Tetragonal Rb3CrF7 from first principles

The starting structure is Materials Project mp-20919.

Method
VASP relaxed the atoms and the lattice in PBE+U, with PBE PAW potentials (F, Cr_pv, Rb_sv), a 520 eV cutoff, Gaussian smearing of 0.05 eV, U = 3.7 eV on Cr d and 3×3×4 k-points along the computed cell's own vectors. r2SCAN was run once at that geometry, with no U, from the same starting spins. Its potential for Cr has the 3p shell in the core. The spins are collinear and spin–orbit coupling is left out, so no moment has an orbital part. An atom's moment is the part within a sphere round it, so the atoms' moments needn't add up to the cell's. In a test, such moments on V to Ni lay typically 0.2 to 0.4 μB from measured ordered moments. In a test, a search of spin orders like the one below ended with antiparallel spins for three in four known antiferromagnets, and with parallel ones for seven in eight ferromagnets.

Computing times, on virtual CPUs of a shared server
Method | k-points | Work | Runs | Total CPU time
PBE+U (VASP) | 3×3×4 | 1 cell of 22 atoms, relaxed | 4 | 88 min
r2SCAN (VASP) | 3×3×4 | 1 cell of 22 atoms, fixed geometry | 1 | 66 min
A total includes any relaxation, mostly from another method's geometry, and further runs for band edges, spin states, other properties or references, whose cells and meshes can differ.

The PBE+U formation energy is against the pure elements, each relaxed by the same method but with no U on Cr. It includes the fitted corrections of Wang et al. (2021) that the Materials Project uses: −0.462 eV for each F and −1.999 eV for each Cr. In a test on known compounds, such values lay typically 0.05 eV per atom from measured enthalpies, and over 0.18 in one case of ten. It doesn't show whether the crystal is stable against other compounds.

Structure
The crystal is tetragonal (P4/mbm). Its 22-atom cell in extended XYZ format, in Å:
22
Lattice="8.3004 0 0 0 8.3004 0 0 0 5.9334" pbc="T T T"
F 3.241 7.391 4.612
F 5.06 0.909 4.612
F 0.909 3.241 4.612
F 7.391 5.06 4.612
F 3.241 7.391 1.321
F 7.391 5.06 1.321
F 0.909 3.241 1.321
F 5.06 0.909 1.321
F 0 0 2.967
F 4.15 4.15 2.967
F 6.962 2.812 0
F 2.812 1.338 0
F 5.488 6.962 0
F 1.338 5.488 0
Cr 0 4.15 0
Cr 4.15 0 0
Rb 1.61 5.76 2.967
Rb 5.76 6.69 2.967
Rb 2.54 1.61 2.967
Rb 6.69 2.54 2.967
Rb 4.15 4.15 0
Rb 0 0 0

Spin moments in μB, in the same order of atoms:
PBE+U: −0.02 −0.02 −0.02 −0.02 −0.02 −0.02 −0.02 −0.02 0.00 0.00 0.02 0.02 0.02 0.02 2.00 2.00 0.00 0.00 0.00 0.00 0.00 0.00
r2SCAN: −0.02 −0.02 −0.02 −0.02 −0.02 −0.02 −0.02 −0.02 0.00 0.00 0.04 0.04 0.04 0.04 1.96 1.96 0.00 0.00 0.00 0.00 0.00 0.00

Results
Net spin moment of the 22-atom cell: PBE+U gives 4.00 μB, r2SCAN gives 4.01 μB
Formation energy: PBE+U gives −2.961 eV/atom
Volume: PBE+U gives 18.58 Å³ per atom

In PBE+U the state given has parallel spins, and a gap at the computed k-points. Its spins started with sizes of 4 μB on Cr. The crystal was first relaxed from a start with parallel spins, and one other pattern of signs was then tried at that geometry. The first state is the one given. The other had antiparallel spins that cancel, and lay within 1 meV per atom of Cr of it, above or below. So small a difference leaves the true order open. The relaxation kept the symmetry of the atoms and their starting spins. Any distortions of under 0.02 Å were then averaged out.

Experiment
The measured lattice constant a is 8.084 Å (Hofmann and Hoppe, 1979), while PBE+U gives 8.300 Å. The measured lattice constant c is 5.902 Å (Hofmann and Hoppe, 1979), while PBE+U gives 5.933 Å.